Relaxed structures: Cu2CdSiS4

In Cu2CdSiS4, one Cd atom in 4 was replaced by V or Pd. All runs used one cell of 32 atoms, in which the atoms and the lattice relaxed.

V substituting for Cd in Cu2CdSiS4 (Pmn21), 1 in 4, spin-polarized, relaxed in r2SCAN:
32
Lattice="0 -6.3766 -6.1703 0 6.3956 -6.1899 7.6712 0.0095 -6.1801" pbc="T T T"
Cu 5.775 1.156 -15.427
S 5.585 -0.999 -14.593
Cu 1.892 -1.111 -12.42
Cd 3.825 2.209 -12.354
Cu 5.82 -1.153 -12.312
S 5.973 1.048 -11.565
S 5.956 -5.363 -11.518
S 1.715 1.024 -11.528
S 3.813 -1.833 -11.378
Cd 0 -2.188 -9.254
Cu 5.786 1.088 -9.275
Si 3.899 4.34 -9.257
Si 3.772 -2.046 -9.247
Cu 1.896 1.147 -9.247
S 3.803 -4.12 -8.703
S 3.868 2.266 -8.713
S 5.509 -1.065 -8.49
S 2.162 5.321 -8.5
S 2.086 -1.009 -8.413
S 0 2.059 -8.346
Cu 5.779 -1.12 -6.24
Si 0 2.066 -6.192
Cd 3.846 2.2 -6.174
Si 0 -4.324 -6.072
Cu 1.851 -1.163 -6.132
S 0 4.132 -5.62
S 0 -2.287 -5.373
S 1.698 1.039 -5.385
S 3.858 -1.843 -5.197
Cu 1.886 1.079 -3.095
V 0 -2.012 -2.896
S 0 1.878 -2.049

V substituting for Cd in Cu2CdSiS4 (Pmn21), 1 in 4, spin-polarized, relaxed in PBEsol:
32
Lattice="0 -6.3162 -6.1126 0 6.3467 -6.1442 7.5945 0.0152 -6.1284" pbc="T T T"
Cu 5.726 1.16 -15.296
S 5.546 -0.957 -14.453
Cu 1.866 -1.09 -12.33
Cd 3.786 2.211 -12.259
Cu 5.768 -1.136 -12.2
S 5.896 1.037 -11.462
S 5.879 -5.322 -11.41
S 1.715 1.01 -11.426
S 3.772 -1.795 -11.304
Cd 0 -2.167 -9.169
Si 3.729 -2.025 -9.169
Cu 1.868 1.145 -9.168
Cu 5.726 1.08 -9.196
Si 3.866 4.306 -9.185
S 3.767 -4.107 -8.628
S 3.828 2.225 -8.644
S 5.488 -1.052 -8.428
S 2.107 5.279 -8.443
S 2.048 -0.972 -8.324
S 0 2.082 -8.309
Cu 5.729 -1.105 -6.201
Cu 1.827 -1.151 -6.072
Si 0 2.056 -6.143
Cd 3.808 2.196 -6.13
Si 0 -4.274 -6.008
S 0 4.123 -5.565
S 0 -2.234 -5.286
S 1.699 1.022 -5.333
S 3.822 -1.811 -5.176
Cu 1.868 1.065 -3.067
V 0 -1.99 -2.869
S 0 1.86 -2.047

V substituting for Cd in Cu2CdSiS4 (Pmn21), 1 in 4, spin-polarized, relaxed in HSE06:
32
Lattice="0 -6.4498 -6.2075 0 6.4616 -6.2196 7.7072 0.0059 -6.2135" pbc="T T T"
Cu 5.795 1.165 -15.513
S 5.603 -1.038 -14.7
Cu 1.902 -1.131 -12.477
Cu 5.843 -1.171 -12.382
Cd 3.846 2.236 -12.407
S 5.987 -5.411 -11.605
S 1.72 1.045 -11.611
S 6.004 1.067 -11.645
S 3.832 -1.885 -11.424
Cd 0 -2.226 -9.297
Si 3.796 -2.076 -9.297
Cu 5.801 1.112 -9.322
Cu 1.913 1.159 -9.3
Si 3.911 4.379 -9.303
S 3.824 -4.137 -8.73
S 3.883 2.319 -8.736
S 5.529 -1.089 -8.551
S 2.178 5.366 -8.557
S 2.104 -1.044 -8.487
S 0 2.073 -8.363
Cu 5.805 -1.137 -6.264
Cu 1.865 -1.176 -6.168
Si 0 2.086 -6.219
Cd 3.862 2.23 -6.194
Si 0 -4.376 -6.113
S 0 4.142 -5.632
S 0 -2.347 -5.415
S 1.703 1.061 -5.432
S 3.876 -1.891 -5.211
Cu 1.907 1.106 -3.109
V 0 -2.068 -2.922
S 0 1.916 -2.049

Pd substituting for Cd in Cu2CdSiS4 (Pmn21), 1 in 4, relaxed in r2SCAN:
32
Lattice="0 -6.2797 -6.1702 0 6.4229 -6.3174 7.5917 0.0716 -6.2438" pbc="T T T"
Cu 5.774 1.366 -15.598
S 5.454 -0.783 -14.747
Cu 1.86 -0.957 -12.558
Cu 5.699 -0.959 -12.486
Cd 3.806 2.35 -12.529
S 1.697 1.187 -11.659
S 5.894 -5.164 -11.585
S 5.879 1.18 -11.602
S 3.771 -1.679 -11.458
Cu 1.817 1.294 -9.354
Si 3.762 4.436 -9.394
Cd 0 -2.053 -9.257
Si 3.829 -1.915 -9.32
Cu 5.705 1.084 -9.307
S 3.831 2.355 -8.822
S 3.761 -3.997 -8.748
S 1.95 5.27 -8.663
S 5.642 -1.081 -8.59
S 2.138 -0.855 -8.503
S 0 2.037 -8.254
Cu 5.732 -1.028 -6.314
Cd 3.785 2.279 -6.286
Cu 1.893 -1.03 -6.242
Si 0 -4.171 -6.118
Si 0 2.127 -6.121
S 0 -2.078 -5.597
S 0 4.201 -5.623
S 1.712 1.108 -5.358
S 3.82 -1.75 -5.215
Pd 0 -2.552 -3.303
Cu 1.887 1.013 -3.063
S 0 1.904 -2.085

Pd substituting for Cd in Cu2CdSiS4 (Pmn21), 1 in 4, relaxed in PBEsol:
32
Lattice="0 -6.2263 -6.1182 0 6.3678 -6.2638 7.5238 0.0707 -6.191" pbc="T T T"
Cu 5.71 1.351 -15.469
S 5.426 -0.765 -14.617
Cu 1.843 -0.956 -12.448
Cu 5.645 -0.949 -12.385
Cd 3.766 2.33 -12.424
S 1.696 1.155 -11.551
S 5.827 -5.142 -11.478
S 5.811 1.154 -11.499
S 3.739 -1.659 -11.386
Cu 1.814 1.28 -9.278
Si 3.733 4.391 -9.315
Cd 0 -2.054 -9.185
Si 3.791 -1.906 -9.242
Cu 5.655 1.072 -9.231
S 3.726 -3.994 -8.671
S 3.798 2.303 -8.744
S 1.914 5.228 -8.582
S 5.61 -1.07 -8.509
S 2.098 -0.836 -8.426
S 0 2.034 -8.225
Cu 5.68 -1.027 -6.257
Cu 1.878 -1.019 -6.194
Cd 3.758 2.259 -6.233
Si 0 -4.127 -6.052
Si 0 2.103 -6.088
S 0 4.183 -5.578
S 0 -2.034 -5.528
S 1.713 1.084 -5.308
S 3.785 -1.729 -5.194
Pd 0 -2.433 -3.23
Cu 1.868 1.002 -3.04
S 0 1.872 -2.081

Pd substituting for Cd in Cu2CdSiS4 (Pmn21), 1 in 4, relaxed in HSE06:
32
Lattice="0 -6.3234 -6.2023 0 6.4787 -6.3617 7.6208 0.0777 -6.282" pbc="T T T"
Cu 5.807 1.381 -15.689
S 5.47 -0.796 -14.847
Cu 1.864 -0.943 -12.647
Cd 3.823 2.407 -12.608
Cu 5.711 -0.949 -12.549
S 5.921 -5.158 -11.665
S 1.7 1.243 -11.745
S 5.903 1.227 -11.695
S 3.774 -1.692 -11.509
Si 3.787 4.461 -9.458
Si 3.834 -1.94 -9.379
Cu 5.737 1.085 -9.366
Cu 1.814 1.304 -9.407
Cd 0 -2.064 -9.303
S 3.854 2.396 -8.865
S 3.767 -4.005 -8.785
S 1.95 5.269 -8.76
S 5.67 -1.132 -8.68
S 2.151 -0.874 -8.565
S 0 2.106 -8.267
Cu 5.757 -1.02 -6.365
Cu 1.91 -1.027 -6.267
Cd 3.798 2.329 -6.326
Si 0 -4.194 -6.161
Si 0 2.178 -6.121
S 0 -2.101 -5.614
S 0 4.237 -5.634
S 1.718 1.149 -5.413
S 3.847 -1.77 -5.227
Pd 0 -2.655 -3.352
Cu 1.884 1.008 -3.084
S 0 1.947 -2.083
